Ni6MnS8 (Fm-3m)

This crystal was built from Ni6MnO8 (Fm-3m) by replacing O by S.

How was it computed?
The DFT code relaxed the cell in PBE, with the DFT code's soft PAW datasets, plane waves to 420 eV, Gaussian smearing of 0.1 eV. A copy was also relaxed with r2SCAN.

Computing times, on virtual CPUs of a shared Intel Xeon (Granite Rapids) server
Method | k-points | One run
PBE | 5×5×5 | 1.7 min on 1 CPU
r2SCAN | 5×5×5 | 2.5 min on 2 CPUs
One run is the wall time to compute the 15-atom cell from scratch, at fixed geometry with those k-points, plus any analysis of its bands, orbitals and charges, which differs between methods.

The density of states is a broadened average over interpolated bands, and can be 20% or more from the value at the Fermi level itself. The formation energy's elemental references include antiferromagnetic fcc Mn and the S8 molecule. The spins were started parallel, and another order may lie lower.

What does the calculation predict?
Formation energy (eV/atom): PBE gives −0.292
Spin moment per atom (μB): PBE gives 0.18, r2SCAN gives 0.30
Volume per atom (Å³): PBE gives 14.23
Density of states within 0.4 eV of E_F (states/eV per atom): PBE gives 0.69, r2SCAN gives 0.58

It has no band gap in PBE.

Where are the atoms?
The crystal is cubic (Fm-3m). Its primitive cell in fractional coordinates:
a, b, c = 6.707, 6.707, 6.707 Å; α, β, γ = 60°, 60°, 60°
S 0.756 0.756 0.244
S 0.756 0.244 0.756
S 0.244 0.756 0.244
S 0.756 0.244 0.244
S 0.244 0.756 0.756
S 0.244 0.244 0.756
S 0.25 0.25 0.25
S 0.75 0.75 0.75
Mn 0 0 0
Ni 0 0 0.5
Ni 0 0.5 0
Ni 0.5 0 0.5
Ni 0.5 0 0
Ni 0 0.5 0.5
Ni 0.5 0.5 0